Relaxed structures: SrGe2P2

In SrGe2P2, a fraction x of the Sr atoms was replaced by Ba. Every composition used one cell of 10 atoms with 2 of these sites, and the atoms and the lattice relaxed.

SrGe2P2 (C2/m), relaxed in r2SCAN+rVV10 (our DFT code):
{"group": "C2/m", "cell": {"a": 6.712, "b": 3.88, "c": 8.677, "beta": 104.9}, "sites": [["Ge", "4i", 0.2067, 0, 0.6202], ["P", "4i", 0.0856, 0.5, 0.7569], ["Sr", "2a", 0, 0, 0]]}

SrGe2P2 (C2/m), relaxed in rVV10 (our DFT code):
{"group": "C2/m", "cell": {"a": 6.838, "b": 3.95, "c": 8.968, "beta": 104.71}, "sites": [["Ge", "4i", 0.2098, 0, 0.6293], ["P", "4i", 0.0886, 0.5, 0.7659], ["Sr", "2a", 0, 0, 0]]}

BaSrGe4P4 (P2/m), relaxed in rVV10 (our DFT code):
{"group": "P2/m", "cell": {"a": 6.889, "b": 3.984, "c": 9.115, "beta": 104.51}, "sites": [["Ba", "1a", 0, 0, 0], ["Ge", "2m", 0.2085, 0, 0.6225], ["Ge", "2n", 0.2902, 0.5, 0.3689], ["P", "2m", 0.4196, 0, 0.2371], ["P", "2n", 0.0926, 0.5, 0.7568], ["Sr", "1e", 0.5, 0.5, 0]]}

BaSrGe4P4 (P2/m), relaxed in SCAN+rVV10 (VASP):
{"group": "P2/m", "cell": {"a": 6.777, "b": 3.908, "c": 8.81, "beta": 104.83}, "sites": [["Ba", "1a", 0, 0, 0], ["Ge", "2m", 0.2062, 0, 0.6134], ["Ge", "2n", 0.2924, 0.5, 0.3809], ["P", "2m", 0.4214, 0, 0.2473], ["P", "2n", 0.0906, 0.5, 0.7484], ["Sr", "1e", 0.5, 0.5, 0]]}

BaGe2P2 (C2/m), relaxed in r2SCAN+rVV10 (our DFT code):
{"group": "C2/m", "cell": {"a": 6.788, "b": 3.921, "c": 9.024, "beta": 104.51}, "sites": [["Ba", "2a", 0, 0, 0], ["Ge", "4i", 0.2057, 0, 0.6172], ["P", "4i", 0.082, 0.5, 0.7462]]}

BaGe2P2 (C2/m), relaxed in rVV10 (our DFT code):
{"group": "C2/m", "cell": {"a": 6.95, "b": 4.014, "c": 9.256, "beta": 104.48}, "sites": [["Ba", "2a", 0, 0, 0], ["Ge", "4i", 0.2083, 0, 0.625], ["P", "4i", 0.0848, 0.5, 0.7545]]}

BaGe2P2 (C2/m), relaxed in SCAN+rVV10 (VASP):
{"group": "C2/m", "cell": {"a": 6.812, "b": 3.93, "c": 8.967, "beta": 104.66}, "sites": [["Ba", "2a", 0, 0, 0], ["Ge", "4i", 0.2057, 0, 0.6149], ["P", "4i", 0.0818, 0.5, 0.745]]}
